Relaxed structures: TaWO5

In TaWO5, every Ta atom was replaced by V, Mo or Ru. Each began in the structure of TaWO5, and the atoms and the lattice relaxed within its symmetry.

TaWO5 (C2/c), unstable to distortion according to a learned potential, relaxed in r2SCAN (VASP):
{"group": "C2/c", "cell": {"a": 8.376, "b": 6.363, "c": 6.947, "beta": 113.99}, "sites": [["O", "4e", 0, 0.1502, 0.25], ["O", "8f", 0.014, 0.3145, 0.9558], ["O", "8f", 0.2432, 0.0269, 0.6299], ["Ta", "4e", 0, 0.4694, 0.25], ["W", "4a", 0, 0, 0]]}

TaWO5 (C2/c), unstable to distortion according to a learned potential, relaxed in PBEsol (VASP):
{"group": "C2/c", "cell": {"a": 8.378, "b": 6.307, "c": 6.976, "beta": 114.07}, "sites": [["O", "4e", 0, 0.1443, 0.25], ["O", "8f", 0.0134, 0.3127, 0.9555], ["O", "8f", 0.2447, 0.027, 0.6299], ["Ta", "4e", 0, 0.4667, 0.25], ["W", "4a", 0, 0, 0]]}

VWO5 (C2/c), relaxed in r2SCAN (VASP):
{"group": "C2/c", "cell": {"a": 7.668, "b": 7.921, "c": 7.43, "beta": 118.09}, "sites": [["O", "4e", 0, 0.0515, 0.25], ["O", "8f", 0.0076, 0.2399, 0.5679], ["O", "8f", 0.2141, 0.4911, 0.8621], ["V", "4e", 0, 0.3707, 0.75], ["W", "4a", 0, 0, 0]]}

MoWO5 (C2/c), unstable to distortion according to a learned potential, relaxed in PBEsol (VASP):
{"group": "C2/c", "cell": {"a": 8.436, "b": 6.037, "c": 7.368, "beta": 116.49}, "sites": [["Mo", "4e", 0, 0.4748, 0.25], ["O", "4e", 0, 0.1262, 0.25], ["O", "8f", 0.0163, 0.3053, 0.9343], ["O", "8f", 0.2497, 0.4674, 0.3644], ["W", "4a", 0, 0, 0]]}

RuWO5 (C2/c), unstable to distortion according to a learned potential, relaxed in r2SCAN (VASP):
{"group": "C2/c", "cell": {"a": 8.323, "b": 6.327, "c": 7.283, "beta": 115.94}, "sites": [["O", "4e", 0, 0.0556, 0.25], ["O", "8f", 0.0038, 0.3066, 0.9674], ["O", "8f", 0.2463, 0.4919, 0.3716], ["Ru", "4e", 0, 0.4895, 0.75], ["W", "4a", 0, 0, 0]]}

RuWO5 (C2/c), unstable to distortion according to a learned potential, relaxed in PBEsol (VASP):
{"group": "C2/c", "cell": {"a": 8.304, "b": 6.299, "c": 7.273, "beta": 115.96}, "sites": [["O", "4e", 0, 0.0575, 0.25], ["O", "8f", 0.004, 0.3082, 0.9672], ["O", "8f", 0.2455, 0.4911, 0.371], ["Ru", "4e", 0, 0.4905, 0.75], ["W", "4a", 0, 0, 0]]}

RuWO5 (C2/c), held on the lattice of TaWO5, relaxed in r2SCAN (VASP):
{"group": "C2/c", "cell": {"a": 8.375, "b": 6.366, "c": 6.942, "beta": 113.96}, "sites": [["O", "4e", 0, 0.0793, 0.25], ["O", "8f", 0.0028, 0.3077, 0.9691], ["O", "8f", 0.2482, 0.4924, 0.3732], ["Ru", "4e", 0, 0.4958, 0.75], ["W", "4a", 0, 0, 0]]}

RuWO5 (C2/c), held on the lattice of TaWO5, relaxed in PBEsol (VASP):
{"group": "C2/c", "cell": {"a": 8.378, "b": 6.305, "c": 6.979, "beta": 114.08}, "sites": [["O", "4e", 0, 0.077, 0.25], ["O", "8f", 0.0026, 0.3104, 0.9708], ["O", "8f", 0.2471, 0.4924, 0.3726], ["Ru", "4e", 0, 0.4964, 0.75], ["W", "4a", 0, 0, 0]]}
